Relaxed structures: ScCuO2

The amount of V in ScCuO2 was varied, by putting it in place of one Cu atom in cells of 72, 32 and 16 atoms. In each cell the atoms and the lattice relaxed.

ScCuO2 (P63/mmc), relaxed in r2SCAN-L (VASP):
{"group": "P6_3/mmc", "cell": {"a": 3.221, "c": 11.412}, "sites": [["Cu", "2c", "1/3", "2/3", 0.25], ["O", "4f", "1/3", "2/3", 0.0892], ["Sc", "2a", 0, 0, 0]]}

V substituting for Cu in ScCuO2 (P63/mmc), 5.56% V, spin-polarized, relaxed in r2SCAN (our DFT code):
{"group": "P-6m2", "cell": {"a": 9.657, "c": 11.363}, "sites": [["Cu", "1c", "1/3", "2/3", 0], ["Cu", "1e", "2/3", "1/3", 0], ["Cu", "3k", 0.111, 0.5555, 0.5], ["Cu", "3k", 0.111, 0.222, 0.5], ["Cu", "3k", 0.4474, 0.2237, 0.5], ["Cu", "6l", 0.3128, 0.003, 0], ["O", "2g", 0, 0, 0.1609], ["O", "2h", "1/3", "2/3", 0.1602], ["O", "2i", "2/3", "1/3", 0.1598], ["O", "6n", 0.1108, 0.5554, 0.3395], ["O", "6n", 0.111, 0.222, 0.34], ["O", "6n", 0.4462, 0.2231, 0.3397], ["O", "12o", 0.3325, 0.0002, 0.1614], ["Sc", "6n", 0.2223, 0.4445, 0.2495], ["Sc", "6n", 0.2259, 0.113, 0.254], ["Sc", "6n", 0.555, 0.1101, 0.2478], ["V", "1a", 0, 0, 0]]}

V substituting for Cu in ScCuO2 (P63/mmc), 5.56% V, spin-polarized, relaxed in PBEsol (our DFT code):
{"group": "P-6m2", "cell": {"a": 9.618, "c": 11.285}, "sites": [["Cu", "1c", "1/3", "2/3", 0], ["Cu", "1e", "2/3", "1/3", 0], ["Cu", "3k", 0.1103, 0.2206, 0.5], ["Cu", "3k", 0.1107, 0.5554, 0.5], ["Cu", "3k", 0.4474, 0.2237, 0.5], ["Cu", "6l", 0.3033, 0.0033, 0], ["O", "2g", 0, 0, 0.1601], ["O", "2h", "1/3", "2/3", 0.1601], ["O", "2i", "2/3", "1/3", 0.1596], ["O", "6n", 0.1106, 0.5553, 0.3393], ["O", "6n", 0.1108, 0.2217, 0.3398], ["O", "6n", 0.4465, 0.2233, 0.3394], ["O", "12o", 0.3322, 0.0001, 0.1612], ["Sc", "6n", 0.2222, 0.4444, 0.2493], ["Sc", "6n", 0.2265, 0.1133, 0.2541], ["Sc", "6n", 0.5549, 0.1099, 0.2473], ["V", "1a", 0, 0, 0]]}

V substituting for Cu in ScCuO2 (P63/mmc), 12.5% V, spin-polarized, relaxed in r2SCAN (our DFT code):
{"group": "P-6m2", "cell": {"a": 6.444, "c": 11.392}, "sites": [["Cu", "1f", "2/3", "1/3", 0.5], ["Cu", "3j", 0.505, 0.01, 0], ["Cu", "3k", 0.1651, 0.3302, 0.5], ["O", "2g", 0, 0, 0.1608], ["O", "2i", "2/3", "1/3", 0.3406], ["O", "6n", 0.1663, 0.3325, 0.34], ["O", "6n", 0.5005, 0.0009, 0.1626], ["Sc", "2h", "1/3", "2/3", 0.2484], ["Sc", "6n", 0.3365, 0.1683, 0.2522], ["V", "1a", 0, 0, 0]]}

V substituting for Cu in ScCuO2 (P63/mmc), 12.5% V, spin-polarized, relaxed in PBEsol (our DFT code):
{"group": "P-6m2", "cell": {"a": 6.417, "c": 11.317}, "sites": [["Cu", "1f", "2/3", "1/3", 0.5], ["Cu", "3j", 0.506, 0.0121, 0], ["Cu", "3k", 0.1626, 0.3252, 0.5], ["O", "2g", 0, 0, 0.1601], ["O", "2i", "2/3", "1/3", 0.3404], ["O", "6n", 0.166, 0.332, 0.3398], ["O", "6n", 0.5003, 0.0006, 0.1627], ["Sc", "2h", "1/3", "2/3", 0.2484], ["Sc", "6n", 0.3368, 0.1684, 0.2521], ["V", "1a", 0, 0, 0]]}

V substituting for Cu in ScCuO2 (P63/mmc), 25% V, spin-polarized, relaxed in r2SCAN (our DFT code):
16
Lattice="3.2082 0 0 -1.6041 2.7784 0 0 0 22.9578" pbc="T T T"
O 0 1.852 0.94
V 0 1.852 2.87
O 0 1.852 4.8
Sc 0 0 5.825
O 1.604 0.926 6.843
Cu 1.604 0.926 8.665
O 1.604 0.926 10.487
Sc 0 0 11.507
O 0 1.852 12.527
Cu 0 1.852 14.349
O 0 1.852 16.17
Sc 0 0 17.19
O 1.604 0.926 18.21
Cu 1.604 0.926 20.032
O 1.604 0.926 21.854
Sc 0 0 22.873

V substituting for Cu in ScCuO2 (P63/mmc), 25% V, spin-polarized, relaxed in PBEsol (our DFT code):
16
Lattice="3.1895 0 0 -1.5947 2.7622 0 0 0 22.8084" pbc="T T T"
O 0 1.841 0.948
V 0 1.841 2.851
O 0 1.841 4.754
Sc 0 0 5.772
O 1.595 0.921 6.787
Cu 1.595 0.921 8.599
O 1.595 0.921 10.412
Sc 0 0 11.427
O 0 1.841 12.443
Cu 0 1.841 14.255
O 0 1.841 16.067
Sc 0 0 17.083
O 1.595 0.921 18.099
Cu 1.595 0.921 19.911
O 1.595 0.921 21.724
Sc 0 0 22.738

V substituting for Cu in ScCuO2 (P63/mmc), 25% V, spin-polarized, relaxed in LDA (VASP) (doubtful):
16
Lattice="3.1583 0 0 -1.5792 2.7352 0 0 0 22.6676" pbc="T T T"
O 0 1.823 0.954
V 0 1.823 2.833
O 0 1.823 4.713
Sc 0 0 5.731
O 1.579 0.912 6.745
Cu 1.579 0.912 8.543
O 1.579 0.912 10.34
Sc 0 0 11.355
O 0 1.823 12.37
Cu 0 1.823 14.167
O 0 1.823 15.964
Sc 0 0 16.979
O 1.579 0.912 17.994
Cu 1.579 0.912 19.792
O 1.579 0.912 21.589
Sc 0 0 22.603

V substituting for Cu in ScCuO2 (P63/mmc), 25% V, spin-polarized, relaxed in r2SCAN-L (VASP):
16
Lattice="3.2078 0 0 -1.6039 2.7781 0 0 0 23.0676" pbc="T T T"
O 0 1.852 0.951
V 0 1.852 2.883
O 0 1.852 4.815
Sc 0 0 5.84
O 1.604 0.926 6.863
Cu 1.604 0.926 8.698
O 1.604 0.926 10.533
Sc 0 0 11.557
O 0 1.852 12.581
Cu 0 1.852 14.417
O 0 1.852 16.253
Sc 0 0 17.277
O 1.604 0.926 18.301
Cu 1.604 0.926 20.137
O 1.604 0.926 21.972
Sc 0 0 22.995
